Relaxed structures: In2Al5As6Sb

In In2Al5As6Sb, every Sb atom was replaced by P or Bi. Each began in the structure of In2Al5As6Sb, and the atoms and the lattice relaxed within its symmetry.

In2Al5As6P (R3m), relaxed in PBEsol (VASP):
{"group": "R3m", "cell": {"a": 4.078, "c": 69.915}, "sites": [["Al", "3a", 0, 0, 0.1438], ["Al", "3a", 0, 0, 0.2857], ["Al", "3a", 0, 0, 0.5725], ["Al", "3a", 0, 0, 0.7121], ["Al", "3a", 0, 0, 0.9989], ["As", "3a", 0, 0, 0.1089], ["As", "3a", 0, 0, 0.2504], ["As", "3a", 0, 0, 0.39], ["As", "3a", 0, 0, 0.6769], ["As", "3a", 0, 0, 0.8216], ["As", "3a", 0, 0, 0.9637], ["In", "3a", 0, 0, 0.4275], ["In", "3a", 0, 0, 0.8593], ["P", "3a", 0, 0, 0.5388]]}

In2Al5As6Bi (R3m), relaxed in PBEsol (VASP):
{"group": "R3m", "cell": {"a": 4.129, "c": 72.257}, "sites": [["Al", "3a", 0, 0, 0.0006], ["Al", "3a", 0, 0, 0.1398], ["Al", "3a", 0, 0, 0.2894], ["Al", "3a", 0, 0, 0.5782], ["Al", "3a", 0, 0, 0.7119], ["As", "3a", 0, 0, 0.106], ["As", "3a", 0, 0, 0.255], ["As", "3a", 0, 0, 0.3891], ["As", "3a", 0, 0, 0.6778], ["As", "3a", 0, 0, 0.8169], ["As", "3a", 0, 0, 0.9665], ["Bi", "3a", 0, 0, 0.5401], ["In", "3a", 0, 0, 0.4255], ["In", "3a", 0, 0, 0.8531]]}
